AlInSe2 (Pmmn)

AlInSe2 was derived from InSe (Fm-3m) by making a 2 + 2 superlattice of In and Al (110) planes.

Structure relaxed by r2SCAN in our DFT code. Relaxed separately: the hybrid HSE06 (our DFT code), PBEsol (our DFT code) and the machine-learned potential MACE-MPA-0.

Computing times, on virtual CPUs of a shared AMD EPYC server
Method | k-points | One run
r2SCAN (our DFT code) | 6×4×3 | 39 s on 1 CPU
r2SCAN (VASP) | 6×4×3 | not given
PBEsol (our DFT code) | 6×4×3 | 20 s on 1 CPU
MS-B86bl (VASP) | 6×4×3 | not given
HSE06 (our DFT code) | 6×4×3 | 61 s on 2 CPUs
MACE-MPA-0 | n/a | under 1 s on 1 CPU
One run is the wall time to compute the 8-atom cell from scratch, at fixed geometry with those k-points, plus any analysis of its bands, orbitals and charges, which differs between methods.

An atom moved by 0.9 Å as the cell relaxed, so its bonds may not be those that it was built with. The cell's proportions changed by 28% as it relaxed. A machine-learned potential finds that this structure, once disturbed, distorts and gains at least 49 meV per atom.

Property | r2SCAN | HSE06 | PBEsol | MACE-MPA-0
Band gap (eV) | 0.35 | 0.55 | 0.04 | n/a
Formation energy (eV/atom) | −0.659 | −0.643 | −0.551 | −0.581
Volume per atom (Å³) | 24.79 | 24.78 | 23.32 | 24.65
Harmonic-mean hole mass (m_e) | 0.18 | 0.21 | n/a | n/a

In r2SCAN the gap is direct in this ordered cell; the valence edge is mainly Se p and In s; the conduction edge is mainly In p.

At 0 K, r2SCAN finds a vibration that is very soft or unstable.

The crystal is orthorhombic (Pmmn). Its primitive cell in JSON:
{"lattice_angstrom": [[3.6255, 0.0, 0.0], [0.0, 5.6539, 0.0], [0.0, 0.0, 9.6742]], "species": ["Se", "Se", "Se", "Se", "Al", "Al", "In", "In"], "fractional": [[0.0, 0.5, 0.0334], [0.0, 0.5, 0.3884], [0.5, 0.0, 0.2166], [0.5, 0.0, 0.8616], [0.0, 0.0, 0.0318], [0.5, 0.5, 0.2182], [0.0, 0.0, 0.4956], [0.5, 0.5, 0.7544]]}

Al has 6 Se at 2.45 to 2.83 Å; In has 4 Se at 3.01 to 3.25 Å.